Relaxed structures: FeN

Biaxial strain was applied to FeN in the (001) plane. Positive strain is tensile. The atoms and the rest of the lattice relaxed, so that the only stress is the imposed one.

FeN (F-43m), relaxed in PBE (VASP):
{"group": "F-43m", "cell": {"a": 4.234}, "sites": [["Fe", "4a", 0, 0, 0], ["N", "4d", 0.25, 0.25, 0.75]]}

FeN (F-43m), +0.5% biaxial strain in the (001) plane, relaxed in PBE (VASP):
{"group": "I-4m2", "cell": {"a": 3.009, "c": 4.204}, "sites": [["Fe", "2a", 0, 0, 0], ["N", "2c", 0, 0.5, 0.25]]}

FeN (F-43m), +0.5% biaxial strain in the (001) plane, relaxed in LDA (GPAW):
{"group": "I-4m2", "cell": {"a": 2.952, "c": 4.123}, "sites": [["Fe", "2a", 0, 0, 0], ["N", "2c", 0, 0.5, 0.25]]}

FeN (F-43m), +0.5% biaxial strain in the (001) plane, relaxed in r2SCAN (VASP):
{"group": "I-4m2", "cell": {"a": 2.99, "c": 4.18}, "sites": [["Fe", "2a", 0, 0, 0], ["N", "2c", 0, 0.5, 0.25]]}

FeN (F-43m), +1% biaxial strain in the (001) plane, relaxed in PBE (VASP):
{"group": "I-4m2", "cell": {"a": 3.023, "c": 4.175}, "sites": [["Fe", "2a", 0, 0, 0], ["N", "2c", 0, 0.5, 0.25]]}

FeN (F-43m), +1% biaxial strain in the (001) plane, relaxed in LDA (GPAW):
{"group": "I-4m2", "cell": {"a": 2.967, "c": 4.092}, "sites": [["Fe", "2a", 0, 0, 0], ["N", "2c", 0, 0.5, 0.25]]}

FeN (F-43m), +1% biaxial strain in the (001) plane, relaxed in r2SCAN (VASP):
{"group": "I-4m2", "cell": {"a": 3.005, "c": 4.153}, "sites": [["Fe", "2a", 0, 0, 0], ["N", "2c", 0, 0.5, 0.25]]}

FeN (F-43m), +1.5% biaxial strain in the (001) plane, relaxed in PBE (VASP):
{"group": "I-4m2", "cell": {"a": 3.038, "c": 4.147}, "sites": [["Fe", "2a", 0, 0, 0], ["N", "2c", 0, 0.5, 0.25]]}

FeN (F-43m), +1.5% biaxial strain in the (001) plane, relaxed in LDA (GPAW):
{"group": "I-4m2", "cell": {"a": 2.982, "c": 4.063}, "sites": [["Fe", "2a", 0, 0, 0], ["N", "2c", 0, 0.5, 0.25]]}

FeN (F-43m), +1.5% biaxial strain in the (001) plane, relaxed in r2SCAN (VASP):
{"group": "I-4m2", "cell": {"a": 3.02, "c": 4.125}, "sites": [["Fe", "2a", 0, 0, 0], ["N", "2c", 0, 0.5, 0.25]]}

FeN (F-43m), +1.5% biaxial strain in the (001) plane, other dimensions held, relaxed in PBE (VASP):
{"group": "I-4m2", "cell": {"a": 3.038, "c": 4.234}, "sites": [["Fe", "2a", 0, 0, 0], ["N", "2c", 0, 0.5, 0.25]]}

FeN (F-43m), +1.5% biaxial strain in the (001) plane, other dimensions held, relaxed in LDA (GPAW):
{"group": "I-4m2", "cell": {"a": 2.982, "c": 4.154}, "sites": [["Fe", "2a", 0, 0, 0], ["N", "2c", 0, 0.5, 0.25]]}

FeN (F-43m), +1.5% biaxial strain in the (001) plane, other dimensions held, relaxed in r2SCAN (VASP):
{"group": "I-4m2", "cell": {"a": 3.02, "c": 4.208}, "sites": [["Fe", "2a", 0, 0, 0], ["N", "2c", 0, 0.5, 0.25]]}
